Relaxed structures: Cd7STe6

Biaxial strain was applied to Cd7STe6 in the (0001) plane. Positive strain is tensile. Indices refer to the conventional cell of the ordered crystal (R3m). On the cubic axes of the simpler crystal in which S and Te aren't told apart, (0001) is of the type {111}. The atoms and the rest of the lattice relaxed, so that the only stress is the imposed one.

Cd7STe6 (R3m), relaxed in PBEsol (VASP):
{"group": "R3m", "cell": {"a": 4.526, "c": 77.616}, "sites": [["Cd", "3a", 0, 0, 0.1454], ["Cd", "3a", 0, 0, 0.2833], ["Cd", "3a", 0, 0, 0.4299], ["Cd", "3a", 0, 0, 0.5677], ["Cd", "3a", 0, 0, 0.7143], ["Cd", "3a", 0, 0, 0.8609], ["Cd", "3a", 0, 0, 0.9988], ["S", "3a", 0, 0, 0.8935], ["Te", "3a", 0, 0, 0.0349], ["Te", "3a", 0, 0, 0.1815], ["Te", "3a", 0, 0, 0.3194], ["Te", "3a", 0, 0, 0.466], ["Te", "3a", 0, 0, 0.604], ["Te", "3a", 0, 0, 0.7504]]}

Cd7STe6 (R3m), -0.5% biaxial strain in the (0001) plane, relaxed in HSE06 (VASP):
{"group": "R3m", "cell": {"a": 4.55, "c": 78.787}, "sites": [["Cd", "3a", 0, 0, 0.0011], ["Cd", "3a", 0, 0, 0.1391], ["Cd", "3a", 0, 0, 0.2856], ["Cd", "3a", 0, 0, 0.432], ["Cd", "3a", 0, 0, 0.5701], ["Cd", "3a", 0, 0, 0.7166], ["Cd", "3a", 0, 0, 0.8546], ["S", "3a", 0, 0, 0.1067], ["Te", "3a", 0, 0, 0.2496], ["Te", "3a", 0, 0, 0.396], ["Te", "3a", 0, 0, 0.5341], ["Te", "3a", 0, 0, 0.6806], ["Te", "3a", 0, 0, 0.8187], ["Te", "3a", 0, 0, 0.9651]]}

Cd7STe6 (R3m), -0.5% biaxial strain in the (0001) plane, relaxed in PBEsol (VASP):
{"group": "R3m", "cell": {"a": 4.504, "c": 77.942}, "sites": [["Cd", "3a", 0, 0, 0.1455], ["Cd", "3a", 0, 0, 0.2834], ["Cd", "3a", 0, 0, 0.43], ["Cd", "3a", 0, 0, 0.5678], ["Cd", "3a", 0, 0, 0.7144], ["Cd", "3a", 0, 0, 0.861], ["Cd", "3a", 0, 0, 0.9989], ["S", "3a", 0, 0, 0.8934], ["Te", "3a", 0, 0, 0.0348], ["Te", "3a", 0, 0, 0.1814], ["Te", "3a", 0, 0, 0.3193], ["Te", "3a", 0, 0, 0.4659], ["Te", "3a", 0, 0, 0.6039], ["Te", "3a", 0, 0, 0.7504]]}

Cd7STe6 (R3m), -0.5% biaxial strain in the (0001) plane, relaxed in r2SCAN (VASP):
{"group": "R3m", "cell": {"a": 4.548, "c": 78.699}, "sites": [["Cd", "3a", 0, 0, 0.0011], ["Cd", "3a", 0, 0, 0.139], ["Cd", "3a", 0, 0, 0.2856], ["Cd", "3a", 0, 0, 0.4322], ["Cd", "3a", 0, 0, 0.5701], ["Cd", "3a", 0, 0, 0.7166], ["Cd", "3a", 0, 0, 0.8545], ["S", "3a", 0, 0, 0.1066], ["Te", "3a", 0, 0, 0.2496], ["Te", "3a", 0, 0, 0.3961], ["Te", "3a", 0, 0, 0.5341], ["Te", "3a", 0, 0, 0.6807], ["Te", "3a", 0, 0, 0.8186], ["Te", "3a", 0, 0, 0.9652]]}

Cd7STe6 (R3m), +0.5% biaxial strain in the (0001) plane, relaxed in HSE06 (VASP):
{"group": "R3m", "cell": {"a": 4.596, "c": 78.166}, "sites": [["Cd", "3a", 0, 0, 0.1452], ["Cd", "3a", 0, 0, 0.2833], ["Cd", "3a", 0, 0, 0.4297], ["Cd", "3a", 0, 0, 0.5679], ["Cd", "3a", 0, 0, 0.7142], ["Cd", "3a", 0, 0, 0.8607], ["Cd", "3a", 0, 0, 0.9987], ["S", "3a", 0, 0, 0.8934], ["Te", "3a", 0, 0, 0.035], ["Te", "3a", 0, 0, 0.1815], ["Te", "3a", 0, 0, 0.3196], ["Te", "3a", 0, 0, 0.466], ["Te", "3a", 0, 0, 0.6042], ["Te", "3a", 0, 0, 0.7505]]}

Cd7STe6 (R3m), +0.5% biaxial strain in the (0001) plane, relaxed in PBEsol (VASP):
{"group": "R3m", "cell": {"a": 4.549, "c": 77.291}, "sites": [["Cd", "3a", 0, 0, 0.0013], ["Cd", "3a", 0, 0, 0.1392], ["Cd", "3a", 0, 0, 0.2858], ["Cd", "3a", 0, 0, 0.4324], ["Cd", "3a", 0, 0, 0.5702], ["Cd", "3a", 0, 0, 0.7168], ["Cd", "3a", 0, 0, 0.8547], ["S", "3a", 0, 0, 0.1064], ["Te", "3a", 0, 0, 0.2495], ["Te", "3a", 0, 0, 0.3959], ["Te", "3a", 0, 0, 0.5339], ["Te", "3a", 0, 0, 0.6805], ["Te", "3a", 0, 0, 0.8184], ["Te", "3a", 0, 0, 0.965]]}

Cd7STe6 (R3m), +0.5% biaxial strain in the (0001) plane, relaxed in r2SCAN (VASP):
{"group": "R3m", "cell": {"a": 4.594, "c": 78.056}, "sites": [["Cd", "3a", 0, 0, 0.0013], ["Cd", "3a", 0, 0, 0.1392], ["Cd", "3a", 0, 0, 0.2858], ["Cd", "3a", 0, 0, 0.4323], ["Cd", "3a", 0, 0, 0.5702], ["Cd", "3a", 0, 0, 0.7168], ["Cd", "3a", 0, 0, 0.8547], ["S", "3a", 0, 0, 0.1065], ["Te", "3a", 0, 0, 0.2495], ["Te", "3a", 0, 0, 0.3959], ["Te", "3a", 0, 0, 0.5339], ["Te", "3a", 0, 0, 0.6805], ["Te", "3a", 0, 0, 0.8184], ["Te", "3a", 0, 0, 0.965]]}

Cd7STe6 (R3m), +1% biaxial strain in the (0001) plane, relaxed in HSE06 (VASP):
{"group": "R3m", "cell": {"a": 4.618, "c": 77.865}, "sites": [["Cd", "3a", 0, 0, 0.0013], ["Cd", "3a", 0, 0, 0.1393], ["Cd", "3a", 0, 0, 0.2858], ["Cd", "3a", 0, 0, 0.4322], ["Cd", "3a", 0, 0, 0.5704], ["Cd", "3a", 0, 0, 0.7168], ["Cd", "3a", 0, 0, 0.8549], ["S", "3a", 0, 0, 0.1065], ["Te", "3a", 0, 0, 0.2494], ["Te", "3a", 0, 0, 0.3957], ["Te", "3a", 0, 0, 0.5339], ["Te", "3a", 0, 0, 0.6804], ["Te", "3a", 0, 0, 0.8184], ["Te", "3a", 0, 0, 0.9649]]}

Cd7STe6 (R3m), +1% biaxial strain in the (0001) plane, relaxed in PBEsol (VASP):
{"group": "R3m", "cell": {"a": 4.571, "c": 76.967}, "sites": [["Cd", "3a", 0, 0, 0.1452], ["Cd", "3a", 0, 0, 0.2831], ["Cd", "3a", 0, 0, 0.4297], ["Cd", "3a", 0, 0, 0.5676], ["Cd", "3a", 0, 0, 0.7141], ["Cd", "3a", 0, 0, 0.8608], ["Cd", "3a", 0, 0, 0.9986], ["S", "3a", 0, 0, 0.8936], ["Te", "3a", 0, 0, 0.0351], ["Te", "3a", 0, 0, 0.1817], ["Te", "3a", 0, 0, 0.3196], ["Te", "3a", 0, 0, 0.4662], ["Te", "3a", 0, 0, 0.6042], ["Te", "3a", 0, 0, 0.7506]]}

Cd7STe6 (R3m), +1% biaxial strain in the (0001) plane, relaxed in r2SCAN (VASP):
{"group": "R3m", "cell": {"a": 4.617, "c": 77.742}, "sites": [["Cd", "3a", 0, 0, 0.0014], ["Cd", "3a", 0, 0, 0.1393], ["Cd", "3a", 0, 0, 0.2859], ["Cd", "3a", 0, 0, 0.4324], ["Cd", "3a", 0, 0, 0.5703], ["Cd", "3a", 0, 0, 0.7169], ["Cd", "3a", 0, 0, 0.8548], ["S", "3a", 0, 0, 0.1064], ["Te", "3a", 0, 0, 0.2494], ["Te", "3a", 0, 0, 0.3958], ["Te", "3a", 0, 0, 0.5338], ["Te", "3a", 0, 0, 0.6804], ["Te", "3a", 0, 0, 0.8183], ["Te", "3a", 0, 0, 0.9649]]}

Cd7STe6 (R3m), +1% biaxial strain in the (0001) plane, other dimensions held, relaxed in HSE06 (VASP):
{"group": "R3m", "cell": {"a": 4.618, "c": 78.477}, "sites": [["Cd", "3a", 0, 0, 0.0013], ["Cd", "3a", 0, 0, 0.1393], ["Cd", "3a", 0, 0, 0.2858], ["Cd", "3a", 0, 0, 0.4321], ["Cd", "3a", 0, 0, 0.5703], ["Cd", "3a", 0, 0, 0.7167], ["Cd", "3a", 0, 0, 0.8548], ["S", "3a", 0, 0, 0.1067], ["Te", "3a", 0, 0, 0.2495], ["Te", "3a", 0, 0, 0.3958], ["Te", "3a", 0, 0, 0.534], ["Te", "3a", 0, 0, 0.6804], ["Te", "3a", 0, 0, 0.8185], ["Te", "3a", 0, 0, 0.9649]]}

Cd7STe6 (R3m), +1% biaxial strain in the (0001) plane, other dimensions held, relaxed in PBEsol (VASP):
{"group": "R3m", "cell": {"a": 4.571, "c": 77.616}, "sites": [["Cd", "3a", 0, 0, 0.1453], ["Cd", "3a", 0, 0, 0.2832], ["Cd", "3a", 0, 0, 0.4297], ["Cd", "3a", 0, 0, 0.5677], ["Cd", "3a", 0, 0, 0.7142], ["Cd", "3a", 0, 0, 0.8608], ["Cd", "3a", 0, 0, 0.9987], ["S", "3a", 0, 0, 0.8935], ["Te", "3a", 0, 0, 0.035], ["Te", "3a", 0, 0, 0.1815], ["Te", "3a", 0, 0, 0.3195], ["Te", "3a", 0, 0, 0.4661], ["Te", "3a", 0, 0, 0.6041], ["Te", "3a", 0, 0, 0.7505]]}

Cd7STe6 (R3m), +1% biaxial strain in the (0001) plane, other dimensions held, relaxed in r2SCAN (VASP):
{"group": "R3m", "cell": {"a": 4.617, "c": 78.379}, "sites": [["Cd", "3a", 0, 0, 0.0013], ["Cd", "3a", 0, 0, 0.1392], ["Cd", "3a", 0, 0, 0.2858], ["Cd", "3a", 0, 0, 0.4323], ["Cd", "3a", 0, 0, 0.5702], ["Cd", "3a", 0, 0, 0.7168], ["Cd", "3a", 0, 0, 0.8547], ["S", "3a", 0, 0, 0.1066], ["Te", "3a", 0, 0, 0.2494], ["Te", "3a", 0, 0, 0.3959], ["Te", "3a", 0, 0, 0.5339], ["Te", "3a", 0, 0, 0.6805], ["Te", "3a", 0, 0, 0.8184], ["Te", "3a", 0, 0, 0.965]]}
